Monoclinic Ca2IrZnO6 from first principles

The starting structure is a calculated one from the Alexandria database (agm003269468).

VASP relaxed the cell in r2SCAN, with PBE PAW potentials (O, Ca_sv, Zn, Ir), a 520 eV cutoff, Gaussian smearing of 0.1 eV. That geometry also served for the hybrid HSE06 (VASP). A copy was also relaxed with PBEsol (VASP).

Computing times, on virtual CPUs of a shared AMD EPYC server
Method | k-points | One run
r2SCAN (VASP) | 7×7×7 | not given
r2SCAN (GPAW) | 7×7×7 | 12 min on 8 CPUs
PBEsol (VASP) | 7×7×7 | not given
v2-sregTM (VASP) | 7×7×7 | not given
HSE06 (VASP) | 4×4×4 | not given
One run is the wall time to compute the 10-atom cell from scratch, at fixed geometry with those k-points, plus any analysis of its bands, orbitals and charges, which differs between methods.

A machine-learned potential finds that this structure, once disturbed, distorts and gains at least 26 meV per atom. Spin-orbit coupling is left out of the properties listed below, though the crystal holds Ir. The spins were started parallel, and another order may lie lower.

Method | Band gap (eV) | Formation energy (eV/atom) | Spin moment per atom (μB) | Volume per atom (Å³)
r2SCAN | 0.23 | −1.996 | 0.30 | 11.76
HSE06 | 1.35 | n/a | 0.30 | n/a
PBEsol | 0.00 | −1.850 | 0.27 | 11.63

The r2SCAN gap is so narrow that the bands may be crossed or inverted.

At 0 K, the machine-learned potential PET-OMat-S finds it unstable, with imaginary vibration in a supercell of 80 atoms (down to 115i cm⁻¹).

data_Ca2IrZnO6
_symmetry_space_group_name_H-M 'C2/m'
_symmetry_Int_Tables_number 12
_cell_length_a 9.476
_cell_length_b 5.475
_cell_length_c 5.531
_cell_angle_alpha 90
_cell_angle_beta 124.99
_cell_angle_gamma 90
loop_
_atom_site_label
_atom_site_fract_x
_atom_site_fract_y
_atom_site_fract_z
O1 0.2616 0 0.1614
O2 0.0565 0.2543 0.3159
Ca1 0.2492 0 0.7317
Zn1 0 0 0
Ir1 0 0.5 0.5